Tetragonal Mn4NiAl5 from first principles

Mn4NiAl5 was modelled from Mn4CoAl5 (P4/mmm) by replacing Co by Ni.

Method
The geometry is from PBEsol (VASP, 500 eV cutoff) under symmetry constraints. Single-point runs followed with HLE17 (VASP). Values from the machine-learned potential PET-OMat-S follow a separate relaxation.

Computing times, on virtual CPUs of a shared Intel Xeon server
Method | k-points | One run
PBEsol (VASP) | 12×12×2 | not given
HLE17 (VASP) | 12×12×2 | not given
r2SCAN (VASP) | 12×12×2 | not given
PET-OMat-S | n/a | under 1 s on 1 CPU
PBEsol+DMFT (w2dynamics) | 16×16×2 | 12 min on 8 CPUs
One run is the wall time to compute the 10-atom cell from scratch, at fixed geometry with those k-points, plus any analysis of its bands, orbitals and charges, which differs between methods. DMFT's k-points and times are for primitive cells, which can have fewer atoms, and one run covers its bands and all the iterations of its loop.

The formation energy's elemental references include antiferromagnetic fcc Mn. The anisotropy is the energy with the spins across an axis, as a mean over such directions, less that with them along it. Here that axis is the crystal's main axis of symmetry. It is the spin-orbit part alone, with no dipolar or shape energy, for a perfectly ordered crystal at 0 K, from the magnetic force theorem on a finer k-mesh than the one listed (in the first method, 23×23×4). In tests on 17 metals, PBEsol gave the measured sign for 16, but came within a factor of two for only 10. HLE17 is the meta-GGA TPSS with its exchange raised by a quarter and its correlation halved, for band gaps. The spins were started parallel, and another order may lie lower.

Structure
The crystal is tetragonal (P4/mmm). Its primitive cell in extended XYZ format, in Å:
10
Lattice="-2.7509 0 0 0 -2.7509 0 0 0 16.5242" pbc="T T T"
Al -1.375 -1.375 8.262
Al -1.375 -1.375 1.536
Al -1.375 -1.375 14.988
Al -1.375 -1.375 4.894
Al -1.375 -1.375 11.631
Mn 0 0 3.207
Mn 0 0 13.317
Mn 0 0 6.575
Mn 0 0 9.949
Ni 0 0 0

Properties
Formation energy (eV/atom): PBEsol gives −0.333, PET-OMat-S gives −0.372
Spin moment per atom (μB): PBEsol gives 0.87, HLE17 gives 1.23
Volume per atom (Å³): PBEsol gives 12.50, PET-OMat-S gives 13.01
Magnetocrystalline anisotropy (positive for an easy axis), in meV/atom: PBEsol gives 0.123

It has no band gap in PBEsol, and the states at the Fermi level are mainly Mn d. Dynamical mean-field theory (PBEsol+DMFT in w2dynamics; U = 6 eV and J = 0.76 eV on Mn d; U = 8.5 eV and J = 0.93 eV on Ni d) describes the paramagnet at 600 K. Such results depend on U and J. The paramagnet is a bad metal, in which d electrons of Mn scatter too strongly to form quasiparticles, so it has no mass enhancement. It has unscreened d moments of up to 2.3 μB.

Stability
At 0 K, PET-OMat-S finds no imaginary vibration in a supercell of 40 atoms.